Y4As3F3 (P2/m)

Y4As3F3 was derived from La4N3F3 (P2/m; itself made from Dy2O3 by substitution) by replacing La by Y, then replacing N by As.

Method
We optimised the atoms and lattice with plane-wave PBE in our DFT code, keeping the symmetry. We then ran GLLB-SC (GPAW) on the result. For comparison we relaxed it with the machine-learned potential SevenNet-0.

Computing times, on virtual CPUs of a shared Intel Xeon (Granite Rapids) server
Method | k-points | One run
PBE (our DFT code) | 4×6×4 | 83 s on 1 CPU
GLLB-SC (GPAW) | 4×6×4 | not given
SevenNet-0 | n/a | under 1 s on 1 CPU
One run is the wall time to compute the 10-atom cell from scratch, at fixed geometry with those k-points, plus any analysis of its bands, orbitals and charges, which differs between methods.

The cell's proportions changed by 50% as it relaxed.

Structure
The crystal is monoclinic, P2/m (No. 10), with a = 5.984 Å, b = 4.356 Å, c = 9.100 Å, β = 97.1°. Its sites are As 2m (0.285, 0, 0.651), 1a (0, 0, 0); F 2n (0.165, 1/2, 0.296), 1e (1/2, 1/2, 0); Y 2m (0.235, 0, 0.340), 2n (0.797, 1/2, 0.153). Y has 4 As at 2.81 to 3.23 and 2 F at 2.12 to 2.41 Å.

Stability
At 0 K, PBE finds no imaginary vibration at the zone centre, though SevenNet-0 finds it unstable, with imaginary vibration at the zone centre (down to 27i cm⁻¹).

Properties
Band gap (eV): PBE gives 0.12, GLLB-SC gives 0.92
Formation energy (eV/atom): PBE gives −2.354, SevenNet-0 gives −2.358
Volume per atom (Å³): PBE gives 23.54, SevenNet-0 gives 23.57
Bulk modulus (GPa): PBE gives 66, SevenNet-0 gives 67
Shear modulus (GPa): PBE gives 22, SevenNet-0 gives 22
Highest TO phonon at Γ (cm⁻¹): PBE gives 510, SevenNet-0 gives 421

The PBE gap is so narrow that the bands may be crossed or inverted. The hybrid PBE0@PBE in the program GPAW has no result, as it needs a gap in the underlying bands, and they have none.